Relaxed structures: CdSnO3

One point defect at a time was put into CdSnO3: Sn-on-Cd antisite; C interstitial. The perfect cell has 40 atoms. Its lattice was held, and the atoms relaxed.

A neutral Sn-on-Cd antisite in CdSnO3 (R-3), 40-atom cell, relaxed in r2SCAN:
{"group": "R3", "cell": {"a": 10.952, "c": 15.022}, "sites": [["Cd", "3a", 0, 0, 0.8652], ["Cd", "9b", 0.1667, 0.832, 0.4666], ["Cd", "9b", 0.168, 0.3366, 0.1995], ["O", "9b", 0.0091, 0.6933, 0.0769], ["O", "9b", 0.0094, 0.1945, 0.0762], ["O", "9b", 0.0153, 0.156, 0.7425], ["O", "9b", 0.0257, 0.3499, 0.5892], ["O", "9b", 0.0268, 0.8505, 0.5891], ["O", "9b", 0.1512, 0.6768, 0.59], ["O", "9b", 0.1552, 0.143, 0.2593], ["O", "9b", 0.1776, 0.026, 0.4111], ["Sn", "3a", 0, 0, 0.1344], ["Sn", "3a", 0, 0, 0.3498], ["Sn", "3a", 0, 0, 0.6541], ["Sn", "9b", 0.0015, 0.5006, 0.3444], ["Sn", "9b", 0.1665, 0.8326, 0.9873]]}

A neutral Sn-on-Cd antisite in CdSnO3 (R-3), 40-atom cell, relaxed in PBEsol:
{"group": "R3", "cell": {"a": 10.965, "c": 14.956}, "sites": [["Cd", "3a", 0, 0, 0.8664], ["Cd", "9b", 0.1668, 0.8317, 0.4661], ["Cd", "9b", 0.1685, 0.3376, 0.2004], ["O", "9b", 0.0098, 0.1898, 0.0767], ["O", "9b", 0.0103, 0.6932, 0.0772], ["O", "9b", 0.0155, 0.1562, 0.7438], ["O", "9b", 0.0255, 0.3492, 0.589], ["O", "9b", 0.0269, 0.8503, 0.5886], ["O", "9b", 0.1513, 0.6775, 0.5885], ["O", "9b", 0.1533, 0.1411, 0.2569], ["O", "9b", 0.179, 0.0262, 0.4116], ["Sn", "3a", 0, 0, 0.137], ["Sn", "3a", 0, 0, 0.3512], ["Sn", "3a", 0, 0, 0.6543], ["Sn", "9b", 0.0012, 0.5007, 0.3449], ["Sn", "9b", 0.1661, 0.8324, 0.9865]]}

A neutral Sn-on-Cd antisite in CdSnO3 (R-3), 40-atom cell, relaxed in r2SCAN+D3(BJ):
{"group": "R3", "cell": {"a": 10.929, "c": 14.942}, "sites": [["Cd", "3a", 0, 0, 0.8653], ["Cd", "9b", 0.1667, 0.832, 0.4664], ["Cd", "9b", 0.1679, 0.3367, 0.1998], ["O", "9b", 0.0091, 0.6934, 0.0771], ["O", "9b", 0.0095, 0.1951, 0.0767], ["O", "9b", 0.0152, 0.1558, 0.7427], ["O", "9b", 0.0259, 0.3501, 0.5888], ["O", "9b", 0.0269, 0.8505, 0.5888], ["O", "9b", 0.1512, 0.6768, 0.5898], ["O", "9b", 0.155, 0.1428, 0.2589], ["O", "9b", 0.1776, 0.0261, 0.4114], ["Sn", "3a", 0, 0, 0.1342], ["Sn", "3a", 0, 0, 0.35], ["Sn", "3a", 0, 0, 0.6538], ["Sn", "9b", 0.0015, 0.5006, 0.3446], ["Sn", "9b", 0.1665, 0.8326, 0.9872]]}

A neutral C interstitial in CdSnO3 (R-3), 40-atom cell, relaxed in r2SCAN:
41
Lattice="-5.4758 3.1615 -5.0072 5.4758 3.1615 -5.0072 0 -6.3229 -5.0072" pbc="T T T"
Cd 0.003 0.038 -13.089
O 1.119 -1.371 -11.316
O -1.578 -0.134 -11.152
O 0.705 1.442 -11.154
Sn -0.071 3.171 -10.263
Sn -2.709 -1.578 -10.192
Sn 2.874 -1.587 -10.244
Sn 0.165 -0.19 -9.993
O -0.996 -1.547 -8.997
O 1.926 -0.265 -8.974
O 2.1 -3.011 -8.886
O 4.446 -1.394 -8.896
O -0.984 4.572 -8.875
O -3.417 -3.044 -8.837
O -3.666 -0.282 -8.846
C -1.112 1.86 -8.788
O 1.545 3.296 -8.834
O -0.403 0.93 -8.326
Cd 0.059 -3.203 -8.02
Cd 2.737 1.601 -8.043
Cd -3.078 1.649 -7.898
Cd 2.755 -1.576 -7.062
Cd -2.71 -1.598 -7.036
Cd -0.063 3.271 -6.981
O 1.001 -4.452 -6.179
O -1.538 -3.298 -6.211
O 0.725 -1.607 -6.157
O 3.602 0.312 -6.246
O 3.451 3.057 -6.186
O -4.437 1.48 -6.11
O 1.05 1.528 -6.144
O -2.077 3.052 -6.109
O -1.892 0.186 -6.046
Sn -0.043 0.053 -5.211
Sn 0.056 -3.11 -4.851
Sn -2.787 1.57 -4.756
Sn 2.703 1.608 -4.843
O -0.636 -1.474 -3.847
O 1.514 0.298 -3.845
O -1.001 1.341 -3.82
Cd -0.029 0.086 -2.025

A neutral C interstitial in CdSnO3 (R-3), 40-atom cell, relaxed in PBEsol:
41
Lattice="-5.4823 3.1652 -4.9852 5.4823 3.1652 -4.9852 0 -6.3304 -4.9852" pbc="T T T"
Cd -0.003 0.044 -13.056
O 1.124 -1.385 -11.293
O -1.584 -0.127 -11.118
O 0.701 1.436 -11.131
Sn 2.882 -1.589 -10.207
Sn -0.074 3.164 -10.216
Sn -2.715 -1.573 -10.149
Sn 0.169 -0.201 -9.97
O -0.999 -1.549 -8.954
O 1.932 -0.26 -8.936
O -3.424 -3.037 -8.78
O 2.098 -3.01 -8.837
O 4.445 -1.389 -8.842
O -3.662 -0.264 -8.796
O 1.549 3.288 -8.781
O -0.979 4.58 -8.826
C -1.082 1.861 -8.69
O -0.412 0.889 -8.276
Cd 0.057 -3.203 -7.995
Cd 2.745 1.6 -8.017
Cd -3.067 1.659 -7.863
Cd -2.719 -1.6 -6.99
Cd 2.754 -1.578 -7.025
Cd -0.076 3.282 -6.951
O 0.993 -4.457 -6.158
O -1.537 -3.294 -6.197
O 3.596 0.305 -6.223
O 3.464 3.053 -6.168
O 0.725 -1.61 -6.145
O -4.441 1.485 -6.085
O 1.049 1.539 -6.132
O -2.083 3.055 -6.087
O -1.904 0.188 -6.027
Sn -0.045 0.056 -5.196
Sn 0.056 -3.106 -4.825
Sn 2.704 1.612 -4.819
Sn -2.792 1.573 -4.72
O -0.643 -1.466 -3.82
O 1.52 0.284 -3.824
O -0.992 1.346 -3.793
Cd -0.022 0.084 -2.007

A neutral C interstitial in CdSnO3 (R-3), 40-atom cell, relaxed in r2SCAN+D3(BJ):
41
Lattice="-5.4643 3.1548 -4.9808 5.4643 3.1548 -4.9808 0 -6.3096 -4.9808" pbc="T T T"
Cd 0.003 0.037 -13.02
O 1.117 -1.365 -11.261
O -1.573 -0.131 -11.095
O 0.706 1.439 -11.097
Sn 2.868 -1.585 -10.193
Sn -0.071 3.162 -10.212
Sn -2.703 -1.574 -10.142
Sn 0.166 -0.188 -9.935
O -0.996 -1.543 -8.945
O 1.924 -0.265 -8.922
O -3.41 -3.037 -8.788
O 2.099 -3.005 -8.834
O 4.436 -1.39 -8.844
O -3.66 -0.284 -8.795
O 1.539 3.289 -8.784
O -0.981 4.557 -8.822
C -1.112 1.852 -8.745
O -0.398 0.931 -8.271
Cd 0.062 -3.197 -7.981
Cd 2.731 1.6 -8.003
Cd -3.073 1.642 -7.862
Cd -2.701 -1.596 -6.999
Cd 2.75 -1.572 -7.022
Cd -0.062 3.266 -6.944
O 1 -4.441 -6.152
O -1.534 -3.293 -6.183
O 3.595 0.311 -6.217
O 3.443 3.048 -6.157
O 0.722 -1.603 -6.13
O -4.43 1.479 -6.079
O 1.049 1.527 -6.114
O -2.073 3.044 -6.082
O -1.892 0.187 -6.018
Sn -0.045 0.055 -5.188
Sn 0.055 -3.102 -4.824
Sn 2.698 1.603 -4.815
Sn -2.783 1.567 -4.728
O -0.635 -1.469 -3.824
O 1.509 0.298 -3.821
O -1 1.339 -3.797
Cd -0.028 0.087 -2.012
